Relaxed structures: ZnTiO3

In ZnTiO3, one Zn atom in 8 was replaced by C, W or Re. All runs used one cell of 40 atoms, in which the atoms and the lattice relaxed.

C substituting for Zn in ZnTiO3 (R3c), 1 in 8, spin-polarized, relaxed in r2SCAN (VASP):
{"group": "R3", "cell": {"a": 10.124, "c": 13.863}, "sites": [["C", "3a", 0, 0, 0.9557], ["O", "9b", 0.0029, 0.1877, 0.4557], ["O", "9b", 0.007, 0.6845, 0.4516], ["O", "9b", 0.0095, 0.3151, 0.954], ["O", "9b", 0.0182, 0.8529, 0.6177], ["O", "9b", 0.0247, 0.1674, 0.1303], ["O", "9b", 0.1305, 0.1275, 0.9554], ["O", "9b", 0.1712, 0.0181, 0.7825], ["O", "9b", 0.1791, 0.6933, 0.9544], ["Ti", "3a", 0, 0, 0.2189], ["Ti", "3a", 0, 0, 0.7145], ["Ti", "9b", 0.0008, 0.4944, 0.2118], ["Ti", "9b", 0.003, 0.4962, 0.7221], ["Zn", "3a", 0, 0, 0.5057], ["Zn", "9b", 0.1665, 0.3338, 0.3282], ["Zn", "9b", 0.1671, 0.3377, 0.8303]]}

C substituting for Zn in ZnTiO3 (R3c), 1 in 8, spin-polarized, relaxed in PBEsol (VASP):
{"group": "R3", "cell": {"a": 10.093, "c": 13.819}, "sites": [["C", "3a", 0, 0, 0.9555], ["O", "9b", 0.0023, 0.188, 0.4566], ["O", "9b", 0.0064, 0.3141, 0.9555], ["O", "9b", 0.0078, 0.686, 0.453], ["O", "9b", 0.0212, 0.8541, 0.6188], ["O", "9b", 0.026, 0.1682, 0.1306], ["O", "9b", 0.1308, 0.1284, 0.9554], ["O", "9b", 0.1714, 0.0191, 0.7842], ["O", "9b", 0.1789, 0.695, 0.9549], ["Ti", "3a", 0, 0, 0.2149], ["Ti", "3a", 0, 0, 0.7133], ["Ti", "9b", 0.0006, 0.4934, 0.2101], ["Ti", "9b", 0.0022, 0.4972, 0.72], ["Zn", "3a", 0, 0, 0.5054], ["Zn", "9b", 0.1661, 0.8325, 0.3269], ["Zn", "9b", 0.168, 0.3388, 0.83]]}

W substituting for Zn in ZnTiO3 (R3c), 1 in 8, spin-polarized, relaxed in r2SCAN (VASP):
{"group": "R3", "cell": {"a": 10.203, "c": 13.8}, "sites": [["O", "9b", 0.0025, 0.6846, 0.4526], ["O", "9b", 0.0059, 0.3154, 0.9488], ["O", "9b", 0.0068, 0.1899, 0.4501], ["O", "9b", 0.0093, 0.164, 0.12], ["O", "9b", 0.0155, 0.8541, 0.6164], ["O", "9b", 0.1567, 0.667, 0.6183], ["O", "9b", 0.1727, 0.0247, 0.7816], ["O", "9b", 0.1756, 0.1532, 0.2863], ["Ti", "3a", 0, 0, 0.2194], ["Ti", "3a", 0, 0, 0.7177], ["Ti", "9b", 0.0005, 0.5043, 0.7159], ["Ti", "9b", 0.0062, 0.5009, 0.2163], ["W", "3a", 0, 0, 0.0249], ["Zn", "3a", 0, 0, 0.4941], ["Zn", "9b", 0.0004, 0.4975, 0.9985], ["Zn", "9b", 0.0096, 0.5053, 0.5021]]}

W substituting for Zn in ZnTiO3 (R3c), 1 in 8, spin-polarized, relaxed in PBEsol (VASP):
{"group": "R3", "cell": {"a": 10.153, "c": 13.817}, "sites": [["O", "9b", 0.0012, 0.6825, 0.4535], ["O", "9b", 0.0058, 0.1914, 0.4505], ["O", "9b", 0.0064, 0.3135, 0.9486], ["O", "9b", 0.0069, 0.1601, 0.1214], ["O", "9b", 0.0148, 0.8534, 0.6158], ["O", "9b", 0.1618, 0.6689, 0.6179], ["O", "9b", 0.173, 0.0258, 0.7803], ["O", "9b", 0.1742, 0.1527, 0.2885], ["Ti", "3a", 0, 0, 0.2229], ["Ti", "3a", 0, 0, 0.7162], ["Ti", "9b", 0.0059, 0.5081, 0.715], ["Ti", "9b", 0.0089, 0.5026, 0.2142], ["W", "3a", 0, 0, 0.0257], ["Zn", "3a", 0, 0, 0.4904], ["Zn", "9b", 0.0002, 0.4955, 0.9987], ["Zn", "9b", 0.0117, 0.5049, 0.5026]]}

Re substituting for Zn in ZnTiO3 (R3c), 1 in 8, spin-polarized, relaxed in r2SCAN (VASP):
{"group": "R3", "cell": {"a": 10.165, "c": 13.864}, "sites": [["O", "9b", 0.0007, 0.683, 0.4524], ["O", "9b", 0.0056, 0.1599, 0.1225], ["O", "9b", 0.0057, 0.1915, 0.4499], ["O", "9b", 0.0058, 0.3145, 0.9488], ["O", "9b", 0.0149, 0.8533, 0.6154], ["O", "9b", 0.1572, 0.667, 0.6165], ["O", "9b", 0.1729, 0.0258, 0.7802], ["O", "9b", 0.1737, 0.152, 0.2883], ["Re", "3a", 0, 0, 0.0267], ["Ti", "3a", 0, 0, 0.2249], ["Ti", "3a", 0, 0, 0.716], ["Ti", "9b", 0.0084, 0.5014, 0.215], ["Ti", "9b", 0.01, 0.5093, 0.7156], ["Zn", "3a", 0, 0, 0.4884], ["Zn", "9b", 0.0011, 0.497, 0.9996], ["Zn", "9b", 0.0128, 0.5067, 0.5028]]}

Re substituting for Zn in ZnTiO3 (R3c), 1 in 8, spin-polarized, relaxed in PBEsol (VASP):
{"group": "R3", "cell": {"a": 10.112, "c": 13.883}, "sites": [["O", "9b", 0.0036, 0.157, 0.1242], ["O", "9b", 0.0046, 0.1926, 0.4499], ["O", "9b", 0.0057, 0.3127, 0.9489], ["O", "9b", 0.0143, 0.8527, 0.615], ["O", "9b", 0.0154, 0.6672, 0.1197], ["O", "9b", 0.1615, 0.6692, 0.616], ["O", "9b", 0.1731, 0.0266, 0.7792], ["O", "9b", 0.1739, 0.1521, 0.2904], ["Re", "3a", 0, 0, 0.0279], ["Ti", "3a", 0, 0, 0.2283], ["Ti", "3a", 0, 0, 0.7148], ["Ti", "9b", 0.0113, 0.5029, 0.2131], ["Ti", "9b", 0.0169, 0.5138, 0.7144], ["Zn", "3a", 0, 0, 0.4834], ["Zn", "9b", 0.0007, 0.4954, 0.9999], ["Zn", "9b", 0.0148, 0.5071, 0.5035]]}
